Relaxed structures: Mo2STe3

In Mo2STe3, one S atom in 4 was replaced by P or Sb. All runs used one cell of 24 atoms, in which the atoms and the lattice relaxed.

P substituting for S in Mo2STe3 (P3m1), 1 in 4, relaxed in rev-vdW-DF2 (VASP):
{"group": "P3m1", "cell": {"a": 6.903, "c": 13.438}, "sites": [["Mo", "1a", 0, 0, 0.7409], ["Mo", "1b", "1/3", "2/3", 0.2716], ["Mo", "3d", 0.3337, 0.1668, 0.2711], ["Mo", "3d", 0.5002, 0.0004, 0.7403], ["P", "1a", 0, 0, 0.3761], ["S", "3d", 0.5004, 0.0009, 0.3767], ["Te", "1a", 0, 0, 0.1318], ["Te", "1b", "1/3", "2/3", 0.6033], ["Te", "1b", "1/3", "2/3", 0.8774], ["Te", "3d", 0.0019, 0.5009, 0.1307], ["Te", "3d", 0.3319, 0.166, 0.6029], ["Te", "3d", 0.3336, 0.1668, 0.8779]]}

Sb substituting for S in Mo2STe3 (P3m1), 1 in 4, relaxed in rev-vdW-DF2 (VASP):
{"group": "P3m1", "cell": {"a": 6.942, "c": 13.588}, "sites": [["Mo", "1a", 0, 0, 0.7424], ["Mo", "1b", "1/3", "2/3", 0.2669], ["Mo", "3d", 0.001, 0.5005, 0.7427], ["Mo", "3d", 0.3463, 0.1732, 0.2657], ["S", "3d", 0.5003, 0.0006, 0.3709], ["Sb", "1a", 0, 0, 0.3971], ["Te", "1a", 0, 0, 0.136], ["Te", "1b", "1/3", "2/3", 0.6063], ["Te", "1b", "1/3", "2/3", 0.878], ["Te", "3d", 0.0031, 0.5015, 0.1263], ["Te", "3d", 0.333, 0.1665, 0.8779], ["Te", "3d", 0.3335, 0.1668, 0.6076]]}
